Relaxed structures from a DFT study of vanadium (V, which isn't a vacancy) on W's site in WS2 (P63/mmc)

They can include metastable forms and reference structures, such as a clean host or a free molecule. Learned potentials proposed many of the starting structures, and made any amorphous part.

A periodic cell (S36VW17, charge +1), relaxed in r2SCAN+rVV10:
54
Lattice="9.5115 0 0 4.7557 8.2372 0 0 0 12.4942" pbc="T T T"
S 1.558 0.935 1.6
S 4.763 0.917 1.565
S 7.967 0.939 1.6
S 9.515 3.627 1.6
S 3.17 3.661 1.568
S 6.349 3.665 1.569
S 4.762 6.413 1.569
S 7.936 6.412 1.567
S 11.1 6.414 1.565
W 3.165 1.824 3.117
W 6.338 1.826 3.116
V 9.506 1.826 3.116
W 4.749 4.572 3.115
W 7.928 4.577 3.116
W 11.087 4.576 3.116
W 6.342 7.323 3.115
W 9.509 7.322 3.117
W 12.677 7.322 3.116
S 1.555 0.938 4.632
S 7.966 0.942 4.632
S 9.513 3.631 4.632
S 4.761 0.92 4.669
S 3.17 3.665 4.664
S 6.347 3.668 4.663
S 4.761 6.415 4.662
S 7.932 6.415 4.665
S 11.1 6.416 4.668
S 3.17 1.826 7.816
S 6.341 1.827 7.816
S 9.511 1.827 7.815
S 4.755 4.573 7.817
S 7.926 4.572 7.816
S 11.096 4.572 7.815
S 6.341 7.319 7.816
S 9.511 7.319 7.817
S 12.682 7.319 7.816
W 1.59 0.921 9.371
W 4.761 0.921 9.372
W 7.933 0.921 9.371
W 3.175 3.666 9.371
W 6.347 3.666 9.371
W 9.517 3.666 9.371
W 4.761 6.413 9.371
W 7.932 6.412 9.371
W 11.103 6.412 9.371
S 3.167 1.831 10.927
S 6.339 1.831 10.927
S 9.509 1.832 10.927
S 4.753 4.577 10.926
S 7.924 4.577 10.926
S 11.093 4.577 10.926
S 6.338 7.324 10.927
S 9.509 7.323 10.926
S 12.679 7.324 10.926

A periodic cell (S36VW17, charge -1), relaxed in r2SCAN+rVV10:
54
Lattice="9.5115 0 0 4.7557 8.2372 0 0 0 12.4942" pbc="T T T"
S 1.553 0.939 1.589
S 4.76 0.919 1.555
S 7.966 0.941 1.589
S 9.514 3.625 1.588
S 3.17 3.663 1.56
S 6.348 3.666 1.561
S 4.76 6.413 1.561
S 7.933 6.413 1.56
S 11.099 6.414 1.556
W 3.168 1.828 3.116
W 6.338 1.829 3.116
V 9.508 1.829 3.115
W 4.753 4.575 3.115
W 7.928 4.576 3.115
W 11.092 4.576 3.116
W 6.34 7.324 3.115
W 9.511 7.323 3.116
W 12.678 7.321 3.115
S 1.553 0.939 4.642
S 7.967 0.94 4.642
S 9.514 3.624 4.642
S 4.761 0.919 4.677
S 3.171 3.664 4.67
S 6.347 3.665 4.67
S 4.761 6.413 4.669
S 7.931 6.413 4.671
S 11.1 6.412 4.676
S 3.169 1.83 7.812
S 6.34 1.83 7.812
S 9.51 1.83 7.812
S 4.754 4.576 7.813
S 7.925 4.575 7.812
S 11.095 4.575 7.812
S 6.34 7.322 7.812
S 9.51 7.322 7.813
S 12.681 7.322 7.812
W 1.589 0.92 9.372
W 4.76 0.92 9.372
W 7.931 0.92 9.372
W 3.175 3.665 9.372
W 6.346 3.665 9.372
W 9.516 3.665 9.372
W 4.76 6.412 9.372
W 7.93 6.411 9.372
W 11.102 6.411 9.372
S 3.169 1.829 10.931
S 6.341 1.829 10.931
S 9.511 1.829 10.932
S 4.755 4.575 10.931
S 7.926 4.574 10.931
S 11.095 4.575 10.931
S 6.34 7.321 10.931
S 9.511 7.321 10.93
S 12.681 7.321 10.932

A periodic cell (S36VW17, atomic moments summing to 0.9 μB), relaxed in r2SCAN+rVV10:
54
Lattice="9.5115 0 0 4.7557 8.2372 0 0 0 12.4942" pbc="T T T"
S 1.556 0.936 1.597
S 4.761 0.919 1.563
S 7.966 0.94 1.597
S 9.514 3.628 1.597
S 3.169 3.663 1.566
S 6.349 3.666 1.568
S 4.761 6.414 1.567
S 7.934 6.413 1.565
S 11.1 6.414 1.563
W 3.166 1.825 3.118
W 6.339 1.828 3.118
V 9.507 1.827 3.117
W 4.75 4.572 3.117
W 7.928 4.577 3.118
W 11.089 4.576 3.117
W 6.342 7.323 3.117
W 9.511 7.322 3.118
W 12.678 7.322 3.117
S 1.555 0.937 4.638
S 7.966 0.94 4.638
S 9.514 3.629 4.638
S 4.761 0.919 4.673
S 3.169 3.663 4.669
S 6.348 3.666 4.668
S 4.761 6.414 4.667
S 7.933 6.414 4.67
S 11.1 6.414 4.672
S 3.169 1.828 7.812
S 6.34 1.829 7.812
S 9.511 1.829 7.812
S 4.755 4.574 7.813
S 7.926 4.574 7.812
S 11.095 4.574 7.812
S 6.34 7.321 7.812
S 9.511 7.321 7.813
S 12.681 7.321 7.812
W 1.59 0.92 9.37
W 4.761 0.92 9.37
W 7.932 0.92 9.37
W 3.175 3.665 9.37
W 6.346 3.665 9.37
W 9.517 3.665 9.37
W 4.761 6.412 9.37
W 7.931 6.411 9.37
W 11.102 6.411 9.37
S 3.168 1.83 10.928
S 6.34 1.83 10.928
S 9.51 1.831 10.928
S 4.754 4.576 10.927
S 7.925 4.576 10.927
S 11.094 4.576 10.928
S 6.339 7.322 10.928
S 9.51 7.322 10.927
S 12.68 7.322 10.928

A periodic cell (S76VW37, atomic moments summing to 0.9 μB), relaxed in r2SCAN+rVV10:
114
Lattice="-11.0967 -8.2372 0 -12.6819 5.4914 0 -6.341 0 -12.4942" pbc="T T T"
S -15.882 -7.303 -10.903
S -23.773 -4.577 -10.933
S -20.601 -4.579 -10.934
S -17.437 -4.61 -10.902
S -14.273 -4.579 -10.933
S -25.363 -1.833 -10.933
S -22.19 -1.831 -10.933
S -19.02 -1.827 -10.933
S -15.855 -1.829 -10.934
S -12.686 -1.832 -10.934
S -9.513 -1.827 -10.934
S -23.781 0.915 -10.933
S -20.608 0.92 -10.933
S -17.438 0.922 -10.933
S -14.266 0.916 -10.934
S -11.094 0.913 -10.935
S -7.892 0.935 -10.902
S -19.023 3.669 -10.934
S -15.85 3.665 -10.934
V -17.438 -6.407 -9.375
W -14.266 -6.409 -9.374
W -25.358 -3.662 -9.375
W -22.184 -3.663 -9.375
W -19.018 -3.657 -9.375
W -15.855 -3.658 -9.374
W -12.686 -3.663 -9.375
W -23.775 -0.915 -9.375
W -20.606 -0.91 -9.375
W -17.436 -0.909 -9.375
W -14.268 -0.913 -9.375
W -11.099 -0.916 -9.375
W -7.929 -0.911 -9.375
W -22.195 1.833 -9.375
W -19.022 1.841 -9.375
W -15.849 1.834 -9.375
W -12.678 1.83 -9.375
W -9.508 1.828 -9.375
W -17.434 4.58 -9.375
S -15.883 -7.304 -7.847
S -20.601 -4.579 -7.816
S -17.438 -4.61 -7.846
S -14.273 -4.579 -7.816
S -11.099 -4.576 -7.816
S -25.364 -1.833 -7.816
S -22.19 -1.831 -7.817
S -19.02 -1.828 -7.816
S -15.856 -1.829 -7.816
S -12.686 -1.832 -7.816
S -9.514 -1.828 -7.816
S -20.608 0.92 -7.817
S -17.438 0.922 -7.817
S -14.266 0.916 -7.816
S -11.094 0.912 -7.816
S -7.894 0.934 -7.848
S -19.023 3.67 -7.816
S -15.85 3.665 -7.816
S -12.676 3.659 -7.817
S -17.436 -6.406 -4.686
S -14.267 -6.406 -4.686
S -11.096 -6.406 -4.686
S -22.192 -3.66 -4.686
S -19.021 -3.661 -4.687
S -15.852 -3.661 -4.687
S -12.681 -3.661 -4.685
S -9.51 -3.66 -4.685
S -20.607 -0.914 -4.686
S -17.437 -0.915 -4.686
S -14.266 -0.915 -4.685
S -11.095 -0.914 -4.685
S -7.925 -0.914 -4.687
S -4.754 -0.913 -4.686
S -19.022 1.832 -4.686
S -15.851 1.832 -4.685
S -12.68 1.832 -4.685
S -9.509 1.831 -4.687
S -14.266 4.578 -4.685
W -12.682 -7.321 -3.124
W -20.609 -4.576 -3.125
W -17.438 -4.577 -3.125
W -14.267 -4.577 -3.124
W -11.097 -4.576 -3.124
W -7.926 -4.576 -3.124
W -22.194 -1.83 -3.124
W -19.024 -1.831 -3.125
W -15.853 -1.832 -3.125
W -12.682 -1.831 -3.124
W -9.511 -1.831 -3.124
W -6.341 -1.83 -3.125
W -17.438 0.915 -3.125
W -14.267 0.915 -3.124
W -11.096 0.916 -3.124
W -7.926 0.916 -3.125
W -4.755 0.916 -3.124
W -15.852 3.662 -3.124
W -12.682 3.662 -3.124
S -14.266 -6.406 -1.562
S -11.096 -6.406 -1.563
S -22.193 -3.659 -1.562
S -19.023 -3.66 -1.563
S -15.852 -3.661 -1.563
S -12.681 -3.661 -1.562
S -9.511 -3.661 -1.562
S -6.341 -3.66 -1.563
S -20.608 -0.915 -1.562
S -17.437 -0.915 -1.564
S -14.267 -0.915 -1.563
S -11.096 -0.915 -1.563
S -7.926 -0.915 -1.564
S -4.755 -0.914 -1.563
S -15.852 1.831 -1.564
S -12.681 1.832 -1.563
S -9.511 1.831 -1.564
S -6.34 1.831 -1.563
S -14.267 4.578 -1.562

A periodic cell (S76VW37, charge -1), relaxed in r2SCAN+rVV10:
114
Lattice="-11.0967 -8.2372 0 -12.6819 5.4914 0 -6.341 0 -12.4942" pbc="T T T"
S -15.886 -7.302 -10.91
S -23.776 -4.576 -10.937
S -20.603 -4.578 -10.937
S -17.438 -4.614 -10.91
S -14.271 -4.577 -10.937
S -25.367 -1.83 -10.938
S -22.192 -1.83 -10.937
S -19.019 -1.832 -10.938
S -15.855 -1.833 -10.939
S -12.683 -1.83 -10.937
S -9.51 -1.825 -10.939
S -23.779 0.916 -10.937
S -20.608 0.918 -10.937
S -17.436 0.919 -10.936
S -14.266 0.917 -10.938
S -11.091 0.915 -10.939
S -7.891 0.936 -10.909
S -19.023 3.667 -10.937
S -15.853 3.667 -10.939
V -17.438 -6.407 -9.376
W -14.27 -6.405 -9.377
W -25.362 -3.659 -9.377
W -22.189 -3.66 -9.377
W -19.02 -3.662 -9.376
W -15.854 -3.662 -9.377
W -12.683 -3.66 -9.377
W -23.778 -0.915 -9.377
W -20.604 -0.913 -9.377
W -17.435 -0.913 -9.377
W -14.269 -0.914 -9.377
W -11.096 -0.913 -9.377
W -7.924 -0.91 -9.376
W -22.193 1.835 -9.377
W -19.021 1.836 -9.377
W -15.849 1.836 -9.377
W -12.677 1.83 -9.377
W -9.506 1.831 -9.377
W -17.437 4.581 -9.377
S -15.885 -7.302 -7.843
S -20.603 -4.577 -7.816
S -17.437 -4.614 -7.843
S -14.27 -4.577 -7.816
S -11.097 -4.575 -7.816
S -25.367 -1.83 -7.815
S -22.191 -1.829 -7.817
S -19.019 -1.832 -7.815
S -15.854 -1.833 -7.815
S -12.683 -1.829 -7.816
S -9.51 -1.825 -7.814
S -20.607 0.918 -7.817
S -17.436 0.919 -7.817
S -14.266 0.917 -7.816
S -11.091 0.916 -7.814
S -7.891 0.936 -7.843
S -19.022 3.667 -7.816
S -15.852 3.667 -7.815
S -12.679 3.661 -7.817
S -17.437 -6.406 -4.688
S -14.267 -6.406 -4.688
S -11.096 -6.406 -4.687
S -22.193 -3.66 -4.687
S -19.022 -3.661 -4.688
S -15.852 -3.661 -4.688
S -12.681 -3.661 -4.687
S -9.511 -3.661 -4.687
S -20.608 -0.915 -4.687
S -17.437 -0.915 -4.687
S -14.266 -0.915 -4.687
S -11.096 -0.915 -4.687
S -7.925 -0.914 -4.688
S -4.755 -0.914 -4.688
S -19.022 1.831 -4.687
S -15.852 1.832 -4.687
S -12.681 1.832 -4.687
S -9.51 1.831 -4.688
S -14.266 4.577 -4.687
W -12.682 -7.321 -3.125
W -20.608 -4.576 -3.125
W -17.438 -4.577 -3.126
W -14.267 -4.577 -3.125
W -11.097 -4.576 -3.124
W -7.926 -4.576 -3.124
W -22.194 -1.83 -3.124
W -19.023 -1.831 -3.125
W -15.853 -1.831 -3.125
W -12.682 -1.831 -3.125
W -9.511 -1.831 -3.125
W -6.341 -1.83 -3.125
W -17.438 0.915 -3.125
W -14.267 0.915 -3.125
W -11.096 0.916 -3.125
W -7.926 0.915 -3.126
W -4.755 0.916 -3.125
W -15.852 3.662 -3.125
W -12.682 3.662 -3.124
S -14.266 -6.406 -1.562
S -11.096 -6.406 -1.562
S -22.192 -3.66 -1.562
S -19.022 -3.66 -1.563
S -15.852 -3.661 -1.563
S -12.681 -3.661 -1.562
S -9.511 -3.661 -1.562
S -6.34 -3.66 -1.563
S -20.608 -0.915 -1.562
S -17.437 -0.915 -1.563
S -14.267 -0.915 -1.563
S -11.096 -0.915 -1.563
S -7.925 -0.914 -1.563
S -4.755 -0.914 -1.563
S -15.851 1.832 -1.563
S -12.681 1.831 -1.563
S -9.51 1.831 -1.563
S -6.34 1.831 -1.563
S -14.266 4.578 -1.562

A periodic cell (S36VW17, charge +1), relaxed in HSE06:
54
Lattice="9.5115 0 0 4.7557 8.2372 0 0 0 12.4942" pbc="T T T"
S 1.556 0.934 1.61
S 4.761 0.916 1.575
S 7.965 0.938 1.61
S 9.513 3.626 1.61
S 3.169 3.66 1.578
S 6.348 3.663 1.579
S 4.76 6.411 1.579
S 7.934 6.411 1.577
S 11.099 6.413 1.575
W 3.166 1.824 3.117
W 6.339 1.826 3.116
V 9.506 1.827 3.116
W 4.749 4.572 3.115
W 7.928 4.577 3.116
W 11.087 4.576 3.116
W 6.342 7.323 3.115
W 9.51 7.322 3.117
W 12.677 7.322 3.116
S 1.553 0.937 4.622
S 7.964 0.941 4.622
S 9.512 3.63 4.622
S 4.76 0.919 4.659
S 3.168 3.664 4.654
S 6.346 3.667 4.653
S 4.76 6.414 4.652
S 7.931 6.414 4.655
S 11.099 6.415 4.658
S 3.171 1.827 7.826
S 6.342 1.828 7.826
S 9.512 1.828 7.825
S 4.756 4.574 7.827
S 7.928 4.573 7.826
S 11.097 4.573 7.825
S 6.342 7.32 7.826
S 9.512 7.32 7.827
S 12.683 7.32 7.826
W 1.59 0.921 9.371
W 4.761 0.921 9.372
W 7.932 0.921 9.371
W 3.175 3.666 9.371
W 6.347 3.666 9.371
W 9.517 3.666 9.371
W 4.761 6.413 9.371
W 7.932 6.412 9.371
W 11.103 6.412 9.371
S 3.168 1.832 10.917
S 6.34 1.832 10.917
S 9.51 1.833 10.916
S 4.754 4.578 10.915
S 7.926 4.578 10.916
S 11.094 4.578 10.916
S 6.339 7.325 10.917
S 9.511 7.324 10.916
S 12.68 7.325 10.916

A periodic cell (S36VW17, net moment 1 μB), relaxed in HSE06:
54
Lattice="9.5115 0 0 4.7557 8.2372 0 0 0 12.4942" pbc="T T T"
S 1.555 0.935 1.607
S 4.76 0.918 1.573
S 7.964 0.939 1.607
S 9.512 3.627 1.607
S 3.168 3.662 1.576
S 6.347 3.665 1.578
S 4.76 6.412 1.577
S 7.933 6.412 1.575
S 11.099 6.413 1.573
W 3.166 1.825 3.118
W 6.339 1.828 3.118
V 9.507 1.827 3.117
W 4.75 4.572 3.117
W 7.928 4.577 3.118
W 11.089 4.576 3.117
W 6.342 7.323 3.117
W 9.511 7.322 3.118
W 12.678 7.322 3.117
S 1.554 0.936 4.628
S 7.965 0.939 4.628
S 9.512 3.628 4.628
S 4.76 0.918 4.663
S 3.168 3.662 4.659
S 6.347 3.665 4.657
S 4.76 6.413 4.657
S 7.932 6.413 4.66
S 11.099 6.413 4.662
S 3.17 1.829 7.822
S 6.342 1.829 7.822
S 9.512 1.83 7.822
S 4.756 4.575 7.823
S 7.927 4.575 7.822
S 11.097 4.575 7.822
S 6.341 7.322 7.822
S 9.512 7.322 7.823
S 12.683 7.322 7.822
W 1.59 0.92 9.37
W 4.761 0.92 9.37
W 7.932 0.92 9.37
W 3.175 3.665 9.37
W 6.346 3.665 9.37
W 9.516 3.665 9.37
W 4.761 6.412 9.37
W 7.931 6.411 9.37
W 11.102 6.411 9.37
S 3.169 1.831 10.918
S 6.341 1.831 10.918
S 9.511 1.832 10.918
S 4.755 4.577 10.917
S 7.926 4.577 10.917
S 11.096 4.577 10.918
S 6.34 7.324 10.918
S 9.511 7.323 10.917
S 12.681 7.324 10.918

A periodic cell (S36VW17, charge -1), relaxed in HSE06:
54
Lattice="9.5115 0 0 4.7557 8.2372 0 0 0 12.4942" pbc="T T T"
S 1.552 0.938 1.599
S 4.759 0.918 1.565
S 7.965 0.939 1.599
S 9.513 3.624 1.598
S 3.168 3.662 1.57
S 6.347 3.665 1.571
S 4.758 6.412 1.571
S 7.932 6.412 1.57
S 11.098 6.413 1.566
W 3.168 1.828 3.116
W 6.339 1.829 3.116
V 9.508 1.829 3.115
W 4.753 4.575 3.115
W 7.928 4.576 3.115
W 11.092 4.576 3.116
W 6.341 7.324 3.115
W 9.511 7.323 3.116
W 12.679 7.321 3.115
S 1.552 0.938 4.632
S 7.966 0.939 4.632
S 9.513 3.623 4.632
S 4.76 0.918 4.667
S 3.17 3.663 4.66
S 6.346 3.664 4.66
S 4.76 6.412 4.659
S 7.93 6.412 4.661
S 11.099 6.411 4.666
S 3.17 1.831 7.822
S 6.341 1.831 7.822
S 9.511 1.831 7.822
S 4.756 4.577 7.823
S 7.927 4.576 7.822
S 11.096 4.576 7.822
S 6.341 7.323 7.822
S 9.511 7.323 7.823
S 12.682 7.323 7.822
W 1.589 0.92 9.372
W 4.76 0.92 9.372
W 7.931 0.92 9.372
W 3.174 3.665 9.372
W 6.346 3.665 9.372
W 9.516 3.665 9.372
W 4.76 6.411 9.372
W 7.93 6.411 9.372
W 11.102 6.411 9.372
S 3.17 1.83 10.921
S 6.342 1.83 10.921
S 9.512 1.83 10.922
S 4.756 4.576 10.921
S 7.927 4.576 10.921
S 11.097 4.576 10.921
S 6.341 7.322 10.921
S 9.512 7.322 10.92
S 12.682 7.322 10.921

A periodic cell (S36VW17, charge +1), relaxed in DD-RSH-CAM:
54
Lattice="9.5115 0 0 4.7557 8.2372 0 0 0 12.4942" pbc="T T T"
S 1.551 0.938 1.613
S 4.762 0.918 1.575
S 7.971 0.942 1.613
S 9.513 3.62 1.613
S 3.169 3.661 1.575
S 6.348 3.665 1.578
S 4.761 6.412 1.577
S 7.934 6.412 1.578
S 11.101 6.412 1.574
W 3.164 1.825 3.118
W 6.34 1.829 3.118
V 9.504 1.825 3.117
W 4.748 4.571 3.117
W 7.929 4.576 3.117
W 11.088 4.574 3.116
W 6.341 7.324 3.116
W 9.512 7.323 3.117
W 12.679 7.322 3.116
S 1.548 0.94 4.621
S 7.97 0.943 4.621
S 9.512 3.624 4.622
S 4.76 0.92 4.661
S 3.168 3.664 4.659
S 6.347 3.667 4.657
S 4.76 6.414 4.656
S 7.932 6.415 4.657
S 11.1 6.414 4.66
S 3.171 1.827 7.822
S 6.341 1.827 7.822
S 9.512 1.828 7.822
S 4.756 4.574 7.823
S 7.927 4.573 7.822
S 11.096 4.573 7.821
S 6.341 7.32 7.822
S 9.512 7.32 7.822
S 12.682 7.32 7.822
W 1.59 0.921 9.371
W 4.761 0.921 9.371
W 7.932 0.921 9.37
W 3.175 3.666 9.37
W 6.347 3.666 9.37
W 9.517 3.666 9.37
W 4.761 6.412 9.37
W 7.932 6.412 9.37
W 11.102 6.412 9.37
S 3.168 1.832 10.919
S 6.34 1.832 10.919
S 9.51 1.832 10.919
S 4.754 4.578 10.918
S 7.925 4.577 10.918
S 11.094 4.578 10.918
S 6.339 7.324 10.919
S 9.51 7.323 10.918
S 12.68 7.324 10.918

A periodic cell (S36VW17, net moment 1 μB), relaxed in DD-RSH-CAM:
54
Lattice="9.5115 0 0 4.7557 8.2372 0 0 0 12.4942" pbc="T T T"
S 1.561 0.93 1.608
S 4.761 0.919 1.575
S 7.96 0.936 1.606
S 9.511 3.636 1.609
S 3.167 3.662 1.572
S 6.349 3.665 1.575
S 4.76 6.414 1.575
S 7.933 6.414 1.571
S 11.1 6.414 1.574
W 3.165 1.824 3.118
W 6.341 1.827 3.118
V 9.505 1.826 3.118
W 4.749 4.572 3.118
W 7.928 4.583 3.118
W 11.087 4.577 3.118
W 6.346 7.319 3.118
W 9.51 7.322 3.118
W 12.678 7.323 3.118
S 1.56 0.93 4.628
S 7.96 0.936 4.63
S 9.511 3.636 4.628
S 4.761 0.919 4.662
S 3.167 3.662 4.664
S 6.349 3.664 4.662
S 4.76 6.414 4.661
S 7.933 6.413 4.666
S 11.1 6.413 4.662
S 3.17 1.829 7.818
S 6.341 1.829 7.818
S 9.511 1.83 7.819
S 4.755 4.575 7.819
S 7.926 4.575 7.818
S 11.096 4.575 7.818
S 6.341 7.322 7.819
S 9.512 7.322 7.819
S 12.682 7.322 7.818
W 1.59 0.92 9.369
W 4.76 0.92 9.369
W 7.931 0.92 9.369
W 3.174 3.665 9.369
W 6.346 3.665 9.369
W 9.516 3.665 9.369
W 4.76 6.412 9.369
W 7.931 6.411 9.369
W 11.101 6.411 9.369
S 3.169 1.83 10.92
S 6.341 1.83 10.92
S 9.511 1.831 10.919
S 4.755 4.576 10.919
S 7.926 4.576 10.92
S 11.095 4.577 10.92
S 6.34 7.323 10.92
S 9.511 7.322 10.919
S 12.681 7.323 10.92

A periodic cell (S36VW17, charge -1), relaxed in DD-RSH-CAM:
54
Lattice="9.5115 0 0 4.7557 8.2372 0 0 0 12.4942" pbc="T T T"
S 1.548 0.941 1.602
S 4.759 0.92 1.565
S 7.969 0.942 1.602
S 9.513 3.62 1.602
S 3.169 3.663 1.569
S 6.347 3.665 1.569
S 4.76 6.413 1.569
S 7.931 6.412 1.571
S 11.1 6.412 1.567
W 3.167 1.83 3.117
W 6.34 1.832 3.117
V 9.508 1.829 3.117
W 4.753 4.575 3.117
W 7.927 4.573 3.117
W 11.093 4.574 3.117
W 6.338 7.324 3.117
W 9.512 7.323 3.117
W 12.682 7.321 3.117
S 1.548 0.94 4.632
S 7.97 0.942 4.632
S 9.513 3.619 4.632
S 4.76 0.919 4.669
S 3.17 3.663 4.665
S 6.347 3.665 4.665
S 4.76 6.412 4.664
S 7.931 6.412 4.663
S 11.1 6.412 4.668
S 3.17 1.831 7.819
S 6.341 1.831 7.819
S 9.511 1.831 7.819
S 4.755 4.576 7.819
S 7.926 4.576 7.819
S 11.096 4.576 7.819
S 6.34 7.322 7.819
S 9.511 7.322 7.819
S 12.682 7.323 7.819
W 1.589 0.92 9.37
W 4.76 0.92 9.37
W 7.931 0.92 9.37
W 3.174 3.665 9.37
W 6.346 3.665 9.37
W 9.516 3.665 9.37
W 4.76 6.411 9.37
W 7.93 6.411 9.37
W 11.101 6.411 9.37
S 3.17 1.83 10.922
S 6.341 1.83 10.922
S 9.511 1.83 10.922
S 4.755 4.576 10.921
S 7.927 4.575 10.922
S 11.096 4.575 10.922
S 6.341 7.322 10.922
S 9.512 7.322 10.921
S 12.682 7.322 10.922
